Relaxed structures: IrPt4Pd3

Films of IrPt4Pd3 with (100) faces were cut to different thicknesses. Each has the bulk's composition, and bare surfaces. Indices refer to the conventional cell of the ordered crystal (I4/mmm). On the tetragonal axes of the simpler crystal in which Pd and Ir aren't told apart, (100) is of the type {110}. The in-plane lattice was held at the bulk's, and all atoms relaxed.

IrPt4Pd3 (I4/mmm), relaxed in PBEsol:
{"group": "I4/mmm", "cell": {"a": 3.877, "c": 15.628}, "sites": [["Ir", "2a", 0, 0, 0], ["Pd", "2b", 0, 0, 0.5], ["Pd", "4e", 0, 0, 0.2486], ["Pt", "8g", 0, 0.5, 0.1231]]}

The (100) surface of IrPt4Pd3 (I4/mmm), 3.9 Å film, relaxed in r2SCAN:
16
Lattice="15.7493 0.0012 0 -0.0003 3.8987 0 0 0 14.9407" pbc="T T F"
Pd -0.001 1.952 6.005
Pt 2.111 0.002 6.358
Pt 13.637 0.003 6.358
Pd 4.017 1.952 6.469
Pd 11.731 1.953 6.469
Pt 6.109 0.003 6.834
Pt 9.639 0.003 6.834
Ir 7.874 1.952 7.062
Ir 0 0.002 7.878
Pt 1.764 1.952 8.107
Pt 13.984 1.953 8.107
Pd 3.857 0.003 8.472
Pd 11.891 0.003 8.472
Pt 5.762 1.952 8.583
Pt 9.986 1.952 8.583
Pd 7.874 0.003 8.936

The (100) surface of IrPt4Pd3 (I4/mmm), 3.9 Å film, relaxed in PBEsol:
16
Lattice="15.6293 0.0012 0 -0.0003 3.8772 0 0 0 14.9407" pbc="T T F"
Pd -0.001 1.941 6.086
Pt 2.075 0.002 6.373
Pt 13.554 0.003 6.373
Pd 3.99 1.941 6.493
Pd 11.638 1.942 6.493
Pt 6.032 0.003 6.805
Pt 9.596 0.003 6.805
Ir 7.814 1.942 7.006
Ir 0 0.002 7.935
Pt 1.782 1.941 8.135
Pt 13.847 1.942 8.136
Pd 3.823 0.003 8.447
Pd 11.805 0.003 8.447
Pt 5.739 1.941 8.568
Pt 9.889 1.942 8.568
Pd 7.815 0.003 8.855

The (100) surface of IrPt4Pd3 (I4/mmm), 5.8 Å film, relaxed in r2SCAN:
24
Lattice="15.7493 0.0012 0 -0.0003 3.8987 0 0 0 16.8803" pbc="T T F"
Pd -0.001 1.952 6.447
Pd 3.963 1.953 6.423
Pd 11.785 1.953 6.423
Pt 5.985 0.003 6.549
Pt 9.763 0.004 6.549
Pt 1.938 0.003 6.613
Pt 13.81 0.004 6.613
Ir 7.874 1.953 6.609
Ir -0.001 0.003 8.44
Pd 3.952 0.003 8.44
Pd 7.874 0.004 8.44
Pd 11.796 0.004 8.44
Pt 1.961 1.953 8.44
Pt 5.893 1.953 8.44
Pt 9.855 1.953 8.44
Pt 13.787 1.953 8.44
Pt 1.938 0.003 10.267
Pt 5.985 0.003 10.331
Pt 9.763 0.004 10.331
Pt 13.81 0.004 10.267
Ir 7.874 1.953 10.272
Pd -0.001 1.952 10.433
Pd 3.963 1.953 10.457
Pd 11.785 1.953 10.457

The (100) surface of IrPt4Pd3 (I4/mmm), 5.8 Å film, relaxed in PBEsol:
24
Lattice="15.6293 0.0012 0 -0.0003 3.8772 0 0 0 16.8803" pbc="T T F"
Pd -0.001 1.942 6.49
Pd 3.933 1.942 6.454
Pd 11.695 1.943 6.454
Pt 1.934 0.003 6.619
Pt 5.939 0.003 6.554
Pt 9.69 0.004 6.554
Pt 13.694 0.004 6.619
Ir 7.814 1.942 6.61
Ir -0.001 0.003 8.44
Pd 3.929 0.003 8.44
Pd 7.814 0.004 8.44
Pd 11.699 0.004 8.44
Pt 1.96 1.942 8.44
Pt 5.851 1.942 8.44
Pt 9.777 1.942 8.44
Pt 13.667 1.943 8.44
Pt 1.934 0.003 10.261
Pt 5.939 0.003 10.326
Pt 9.69 0.004 10.326
Pt 13.694 0.004 10.261
Ir 7.814 1.942 10.27
Pd -0.001 1.942 10.391
Pd 3.933 1.942 10.426
Pd 11.695 1.943 10.426

The (100) surface of IrPt4Pd3 (I4/mmm), 7.8 Å film, relaxed in r2SCAN:
32
Lattice="15.7493 0.0012 0 -0.0003 3.8987 0 0 0 18.8199" pbc="T T F"
Pd -0.001 1.953 6.376
Pd 4.02 1.953 6.439
Pd 11.727 1.954 6.439
Pt 1.964 0.004 6.549
Pt 13.784 0.005 6.549
Pt 6.038 0.004 6.59
Pt 9.709 0.005 6.59
Ir 7.874 1.954 6.701
Ir -0.001 0.004 8.343
Pd 3.956 0.004 8.403
Pd 11.792 0.005 8.403
Pt 1.97 1.953 8.379
Pt 13.777 1.954 8.379
Pt 5.914 1.954 8.518
Pt 9.834 1.954 8.518
Pd 7.874 0.004 8.577
Pd -0.001 1.953 10.243
Pt 1.959 0.004 10.302
Pt 13.789 0.005 10.302
Pt 5.903 0.004 10.441
Pt 9.845 0.005 10.441
Pd 3.917 1.953 10.417
Pd 11.83 1.954 10.417
Ir 7.874 1.954 10.477
Ir -0.001 0.004 12.119
Pt 1.834 1.953 12.23
Pt 13.913 1.954 12.23
Pt 5.909 1.954 12.271
Pt 9.838 1.954 12.271
Pd 3.853 0.004 12.381
Pd 7.874 0.004 12.444
Pd 11.895 0.005 12.381

The (100) surface of IrPt4Pd3 (I4/mmm), 7.8 Å film, relaxed in PBEsol:
32
Lattice="15.6293 0.0012 0 -0.0003 3.8772 0 0 0 18.8199" pbc="T T F"
Pd -0.001 1.942 6.425
Pd 3.982 1.943 6.478
Pd 11.646 1.943 6.478
Pt 1.959 0.004 6.565
Pt 5.98 0.004 6.597
Pt 9.648 0.004 6.597
Pt 13.669 0.005 6.565
Ir 7.814 1.943 6.698
Ir -0.001 0.004 8.358
Pd 3.928 0.004 8.415
Pd 11.7 0.005 8.415
Pt 1.956 1.943 8.39
Pt 13.671 1.943 8.39
Pt 5.868 1.943 8.513
Pt 9.76 1.943 8.513
Pd 7.814 0.004 8.565
Pt 1.945 0.004 10.307
Pt 13.683 0.005 10.307
Pd -0.001 1.942 10.255
Pt 5.857 0.004 10.43
Pt 9.771 0.005 10.43
Pd 3.885 1.943 10.404
Pd 11.742 1.943 10.404
Ir 7.814 1.943 10.462
Ir -0.001 0.004 12.122
Pt 1.833 1.943 12.223
Pt 13.795 1.944 12.223
Pd 3.831 0.004 12.342
Pd 11.797 0.005 12.342
Pt 5.854 1.943 12.255
Pt 9.774 1.943 12.255
Pd 7.814 0.004 12.395

The (100) surface of IrPt4Pd3 (I4/mmm), 9.7 Å film, relaxed in r2SCAN:
40
Lattice="15.7493 0.0012 0 -0.0003 3.8987 0 0 0 20.7595" pbc="T T F"
Pd -0.001 1.954 6.434
Pd 3.97 1.954 6.435
Pd 11.777 1.955 6.435
Pt 6.026 0.005 6.515
Pt 9.721 0.005 6.515
Pt 1.927 0.005 6.593
Pt 13.82 0.006 6.593
Ir 7.874 1.955 6.617
Ir -0.001 0.005 8.427
Pd 3.942 0.005 8.392
Pd 11.806 0.005 8.392
Pt 1.95 1.954 8.446
Pt 5.916 1.954 8.436
Pt 9.831 1.955 8.436
Pt 13.798 1.955 8.446
Pd 7.874 0.005 8.489
Pt 1.939 0.005 10.38
Pt 5.915 0.005 10.38
Pt 9.832 0.005 10.38
Pt 13.808 0.006 10.38
Pd -0.001 1.954 10.38
Pd 3.956 1.954 10.38
Ir 7.874 1.955 10.38
Pd 11.792 1.955 10.38
Ir -0.001 0.005 12.333
Pd 7.874 0.005 12.27
Pt 1.95 1.954 12.313
Pt 5.916 1.954 12.323
Pt 9.831 1.955 12.323
Pt 13.798 1.955 12.313
Pd 3.942 0.005 12.368
Pd 11.806 0.005 12.368
Ir 7.874 1.955 14.143
Pt 1.927 0.005 14.166
Pt 6.026 0.005 14.245
Pt 9.721 0.005 14.245
Pt 13.82 0.006 14.166
Pd -0.001 1.954 14.326
Pd 3.97 1.954 14.324
Pd 11.777 1.955 14.324

The (100) surface of IrPt4Pd3 (I4/mmm), 9.7 Å film, relaxed in PBEsol:
40
Lattice="15.6293 0.0012 0 -0.0003 3.8772 0 0 0 20.7595" pbc="T T F"
Pt 5.968 0.005 6.537
Pt 9.659 0.005 6.537
Pd -0.001 1.943 6.481
Pd 3.939 1.943 6.476
Pd 11.688 1.944 6.476
Pt 1.926 0.005 6.609
Pt 13.701 0.006 6.608
Ir 7.814 1.944 6.627
Ir -0.001 0.004 8.435
Pd 3.916 0.005 8.411
Pd 11.711 0.005 8.411
Pt 5.868 1.944 8.448
Pt 9.759 1.944 8.448
Pd 7.814 0.005 8.488
Pt 1.94 1.943 8.454
Pt 13.687 1.944 8.454
Pt 1.928 0.005 10.38
Pt 5.874 0.005 10.38
Pt 9.754 0.005 10.38
Pt 13.7 0.006 10.38
Pd -0.001 1.943 10.38
Pd 3.92 1.943 10.38
Ir 7.814 1.944 10.38
Pd 11.708 1.944 10.38
Ir -0.001 0.005 12.325
Pd 3.916 0.005 12.349
Pd 7.814 0.005 12.271
Pd 11.711 0.005 12.349
Pt 1.94 1.943 12.306
Pt 5.868 1.944 12.312
Pt 9.759 1.944 12.312
Pt 13.687 1.944 12.306
Ir 7.814 1.944 14.132
Pt 1.926 0.005 14.151
Pt 5.969 0.005 14.222
Pt 9.659 0.005 14.222
Pt 13.702 0.006 14.151
Pd -0.001 1.943 14.278
Pd 3.939 1.943 14.284
Pd 11.688 1.944 14.284
